Crystal record: MnZn3S4 (Pm-3m)

This crystal was modelled from MnSe (Fm-3m) by replacing Se by S, then replacing 75% of the Mn by Zn in an ordered pattern.

Method
LDA: plane-wave DFT, gave the structure
PET-OMat-S: machine-learned potential, relaxed for itself

Computing times, on virtual CPUs of a shared Intel Xeon (Granite Rapids) server
Method | k-points | One run
LDA | 7×7×7 | 39 s on 1 CPU
PET-OMat-S | n/a | under 1 s on 1 CPU
One run is the wall time to compute the 8-atom cell from scratch, at fixed geometry with those k-points, plus any analysis of its bands, orbitals and charges, which differs between methods.

The density of states is a broadened average over interpolated bands, and can be 20% or more from the value at the Fermi level itself. The orbitals' densities at the program's own Fermi level add up to more than the LDA density of states. Two such values in three are over 10% too low, and some by half. The formation energy's elemental references include antiferromagnetic fcc Mn and the S8 molecule. Bulk MnZn3S4 was computed with parallel spins. At its relaxed geometry under LDA, the lower of two antiparallel starts ends within 15 meV per magnetic atom, so the true order is left open.

Structure
{"space_group": "Pm-3m (No. 221)", "abc_angstrom": [4.956, 4.956, 4.956], "angles": [90, 90, 90], "sites": [["Zn", "3d", 0, 0, 0.5], ["Mn", "1b", 0.5, 0.5, 0.5], ["S", "3c", 0, 0.5, 0.5], ["S", "1a", 0, 0, 0]]}

Stability
At 0 K, LDA finds no imaginary vibration at the zone centre, though PET-OMat-S finds it unstable, with imaginary vibration in a supercell of 64 atoms (down to 34i cm⁻¹). Its LDA energy of mixing from MnS and ZnS in the Fm-3m structure is +5 meV/atom.

Properties
Formation energy (eV/atom): LDA gives −0.566, PET-OMat-S gives −0.515
Spin moment per atom (μB): LDA gives 0.54
Volume per atom (Å³): LDA gives 15.22, PET-OMat-S gives 16.76
Bulk modulus (GPa): LDA gives 100, PET-OMat-S gives 82
Density of states within 0.4 eV of E_F (states/eV per atom): LDA gives 0.25
Shear modulus (GPa): LDA gives 52, PET-OMat-S gives 40

It has no band gap in LDA, and the states at the Fermi level are mainly Mn d and S p.